KBaHf2O6 (P4/mmm)

KBaHf2O6 was modelled from KBaTi2O6 (Pmm2; itself made from KTiO3 by substitution) by replacing Ti by Hf.

We optimised the atoms and lattice with plane-wave LDA in VASP, keeping the symmetry. For comparison we relaxed it with the machine-learned potential SevenNet-0.

Computing times, on virtual CPUs of a shared server
Method | k-points | One run
LDA (VASP) | 8×4×8 | 4.2 min on 2 CPUs
r2SCAN (VASP) | 8×4×8 | 5.1 min on 6 CPUs
SevenNet-0 | n/a | under 1 s on 1 CPU
One run is the wall time to compute the 10-atom cell from scratch, at fixed geometry with those k-points, plus any analysis of its bands, orbitals and charges, which differs between methods.

The density of states is a broadened average over interpolated bands, and can be 20% or more from the value at the Fermi level itself.

The crystal is tetragonal (P4/mmm). Its primitive cell in extended XYZ format, in Å:
10
Lattice="4.1042 0 0 0 0 -8.2465 0 4.1042 0" pbc="T T T"
O 2.052 2.378 -6.266
O 0 2.378 0
O 0 0.326 -6.266
O 2.052 2.378 -1.981
O 0 2.378 -4.123
O 0 0.326 -1.981
K 2.052 0.326 -4.123
Hf 0 2.378 -6.137
Hf 0 2.378 -2.109
Ba 2.052 0.326 0

Property | LDA | SevenNet-0
Formation energy (eV/atom) | −3.355 | −2.989
Volume per atom (Å³) | 13.89 | 14.74
Bulk modulus (GPa) | n/a | 137
Density of states at E_F (states/eV per atom) | 0.56 | n/a

It has no band gap in LDA, and the states at the Fermi level are mainly O p.

At 0 K, SevenNet-0 finds no imaginary vibration in a supercell of 40 atoms.